Relaxed structures: In3Ga2Te3Se2

Films of In3Ga2Te3Se2 with (100) faces were cut to different thicknesses. Each has the bulk's composition, and bare surfaces. Indices refer to the conventional cell of the ordered crystal (I4/mmm). The in-plane lattice was held at the bulk's, and all atoms relaxed.

In3Ga2Te3Se2 (I4/mmm), relaxed in r2SCAN:
{"group": "I4/mmm", "cell": {"a": 4.21, "c": 29.7}, "sites": [["Ga", "4e", 0, 0, 0.3046], ["In", "2b", 0, 0, 0.5], ["In", "4e", 0, 0, 0.1029], ["Se", "4e", 0, 0, 0.3995], ["Te", "2a", 0, 0, 0], ["Te", "4e", 0, 0, 0.2014]]}

The (100) surface of In3Ga2Te3Se2 (I4/mmm), 4.2 Å film, relaxed in PBEsol:
20
Lattice="4.1654 0 0 0 29.3884 0 0 0 15.0826" pbc="T T F"
In 2.083 0 6.103
Te 2.083 8.4 6.075
Te 2.083 20.989 6.075
Se 2.083 3.814 6.222
Se 2.083 25.575 6.222
Te 2.083 14.694 6.697
In 2.083 11.725 7.197
In 2.083 17.664 7.197
Ga 2.083 5.967 7.322
Ga 2.083 23.421 7.322
Ga 0 8.727 7.761
Ga 0 20.662 7.761
In 0 2.969 7.885
In 0 26.419 7.885
Te 0 0 8.386
Se 0 10.881 8.86
Se 0 18.508 8.86
Te 0 6.295 9.008
In 0 14.694 8.979
Te 0 23.094 9.008

The (100) surface of In3Ga2Te3Se2 (I4/mmm), 4.2 Å film, relaxed in r2SCAN:
20
Lattice="4.2099 0 0 0 29.6948 0 0 0 15.0826" pbc="T T F"
Te 2.105 8.357 6.018
Te 2.105 21.338 6.018
In 2.105 0 6.125
Se 2.105 3.885 6.373
Se 2.105 25.81 6.373
Te 2.105 14.847 6.671
In 2.105 11.844 7.044
In 2.105 17.85 7.044
Ga 2.105 6.031 7.426
Ga 2.105 23.664 7.426
Ga 0 8.817 7.656
Ga 0 20.878 7.656
In 0 3.003 8.039
In 0 26.692 8.039
Te 0 0 8.411
Se 0 10.963 8.709
Se 0 18.732 8.709
In 0 14.847 8.957
Te 0 6.49 9.065
Te 0 23.205 9.065

The (100) surface of In3Ga2Te3Se2 (I4/mmm), 6.2 Å film, relaxed in PBEsol:
30
Lattice="4.1654 0 0 0 29.3884 0 0 0 17.1652" pbc="T T F"
In 2.083 0 6.273
Te 2.083 14.694 6.331
Te 2.083 8.925 6.56
Te 2.083 20.463 6.56
Se 2.083 3.145 6.74
Ga 2.083 5.754 6.679
In 2.083 11.771 6.654
In 2.083 17.617 6.654
Ga 2.083 23.634 6.679
Se 2.083 26.244 6.74
Te 0 0 8.583
In 0 2.995 8.583
Te 0 6.124 8.583
Ga 0 8.963 8.583
Se 0 11.887 8.583
In 0 14.694 8.583
Se 0 17.501 8.583
Ga 0 20.425 8.583
Te 0 23.264 8.583
In 0 26.394 8.583
Se 2.083 3.145 10.425
Se 2.083 26.244 10.425
Ga 2.083 5.754 10.486
In 2.083 11.771 10.511
In 2.083 17.617 10.511
Ga 2.083 23.634 10.486
Te 2.083 8.925 10.605
Te 2.083 20.463 10.605
Te 2.083 14.694 10.834
In 2.083 0 10.892

The (100) surface of In3Ga2Te3Se2 (I4/mmm), 6.2 Å film, relaxed in r2SCAN:
30
Lattice="4.2099 0 0 0 29.6948 0 0 0 17.1652" pbc="T T F"
In 2.105 0 6.184
Te 2.105 14.847 6.325
Ga 2.105 5.732 6.633
Te 2.105 9.093 6.593
Te 2.105 20.602 6.593
Ga 2.105 23.963 6.633
In 2.105 11.925 6.661
In 2.105 17.77 6.661
Se 2.105 3.151 6.76
Se 2.105 26.544 6.76
Te 0 0 8.583
In 0 2.959 8.583
Te 0 6.156 8.583
Ga 0 8.924 8.583
Se 0 12.095 8.583
In 0 14.847 8.583
Se 0 17.6 8.583
Ga 0 20.771 8.583
Te 0 23.539 8.583
In 0 26.736 8.583
Se 2.105 3.151 10.405
Se 2.105 26.544 10.405
Ga 2.105 5.732 10.532
In 2.105 11.925 10.504
In 2.105 17.77 10.504
Ga 2.105 23.963 10.532
Te 2.105 9.093 10.572
Te 2.105 20.602 10.572
Te 2.105 14.847 10.84
In 2.105 0 10.981

The (100) surface of In3Ga2Te3Se2 (I4/mmm), 8.3 Å film, relaxed in PBEsol:
40
Lattice="4.1654 0 0 0 29.3884 0 0 0 19.2478" pbc="T T F"
In 2.083 0 5.44
Te 2.083 7.768 5.629
Te 2.083 21.62 5.629
Se 2.083 3.515 6.089
Se 2.083 25.873 6.089
Te 2.083 14.694 7.006
Ga 2.083 5.723 7.166
Ga 2.083 23.665 7.166
Ga 0 8.65 7.354
Ga 0 20.738 7.354
Te 0 0 7.678
In 2.083 11.136 7.67
In 2.083 18.252 7.67
In 0 2.957 7.8
In 0 26.432 7.8
Te 0 5.839 8.858
In 0 14.694 8.859
Te 0 23.549 8.858
Se 0 12.119 9.528
Se 0 17.269 9.528
Se 2.083 2.575 9.72
Se 2.083 26.813 9.72
In 2.083 0 10.389
Te 2.083 8.855 10.39
Te 2.083 20.533 10.39
In 2.083 11.738 11.447
In 2.083 17.651 11.447
In 0 3.558 11.578
Te 2.083 14.694 11.569
In 0 25.83 11.578
Ga 2.083 6.044 11.894
Ga 2.083 23.344 11.894
Ga 0 8.971 12.082
Ga 0 20.417 12.082
Te 0 0 12.242
Se 0 11.179 13.159
Se 0 18.21 13.159
Te 0 6.926 13.619
Te 0 22.462 13.619
In 0 14.694 13.808
